Cubic Mg4HfZr3Rh4Ga4 from first principles

Mg4HfZr3Rh4Ga4 was modelled from MgHfRhGa (F-43m) by replacing 75% of the Hf by Zr in an ordered pattern.

The geometry is from r2SCAN (VASP, 450 eV cutoff) under symmetry constraints. Values from PBEsol (VASP) and the machine-learned potential PET-OMat-S follow a separate relaxation.

Computing times, on virtual CPUs of a shared Intel Xeon server
Method | k-points | One run
r2SCAN (VASP) | 5×5×5 | 3.5 min on 2 CPUs
PBEsol (VASP) | 5×5×5 | 3.4 min on 1 CPU
rSCAN (VASP) | 5×5×5 | 9.4 min on 1 CPU
MS0 (VASP) | 5×5×5 | 2.8 min on 4 CPUs
HSE06 (VASP) | 6×6×6 | 51 min on 16 CPUs
PET-OMat-S | n/a | under 1 s on 1 CPU
One run is the wall time to compute the 16-atom cell from scratch, at fixed geometry with those k-points, plus any analysis of its bands, orbitals and charges, which differs between methods. HSE06 (VASP) takes its exact exchange from every second k-point along each axis.

Optical values are for the mean permittivity over polarisations, from direct transitions, broadened by 0.1 eV or more, and lack excitons, local fields and phonons. They have a k-mesh of their own (8×8×8), which can leave them a few per cent off. Free electrons have Gaussian fillings of 0.2 eV here, and an assumed damping of 0.1 eV. In tests on known metals, the reflectance of orange or red light was typically 5 points off, but up to 30 in coloured ones such as copper and gold. In tests on known crystals, the index and extinction at 193 nm were typically 0.1 off, and at times 0.6. The k-mesh alone can make changes of about 3% in the density of states, so its trend here is hardly resolved. A review of the runs doubts the refractive index at 589 nm and reflectance at 589 nm, as the k-mesh, or the interpolation on it, may be too coarse.

The crystal is cubic (P-43m). Its primitive cell in fractional coordinates:
a, b, c = 6.466, 6.466, 6.466 Å; α, β, γ = 90°, 90°, 90°
Mg 0 0 0
Mg 0 0.5 0.5
Mg 0.5 0 0.5
Mg 0.5 0.5 0
Ga 0.7521 0.2521 0.2479
Ga 0.7521 0.7479 0.7521
Ga 0.2479 0.2521 0.7521
Ga 0.2479 0.7479 0.2479
Rh 0.2464 0.7464 0.7536
Rh 0.2464 0.2536 0.2464
Rh 0.7536 0.7464 0.2464
Rh 0.7536 0.2536 0.7536
Zr 0.5 0.5 0.5
Zr 0.5 0 0
Zr 0 0 0.5
Hf 0 0.5 0

Property | r2SCAN | PBEsol | PET-OMat-S
Formation energy (eV/atom) | −0.597 | −0.553 | −0.551
Volume per atom (Å³) | 16.90 | 16.63 | 17.25
Reflectance at 589 nm (%) | 44.3 | 48.0 | n/a
Refractive index at 589 nm | 3.03 | 3.34 | n/a
Extinction coefficient at 193 nm | 2.12 | 2.04 | n/a
Bulk modulus (GPa) | n/a | n/a | 114

It has no band gap in r2SCAN, and the states at the Fermi level are mainly Rh d and Zr d. It has none in HSE06 either.

At 0 K, PET-OMat-S finds no imaginary vibration at the zone centre.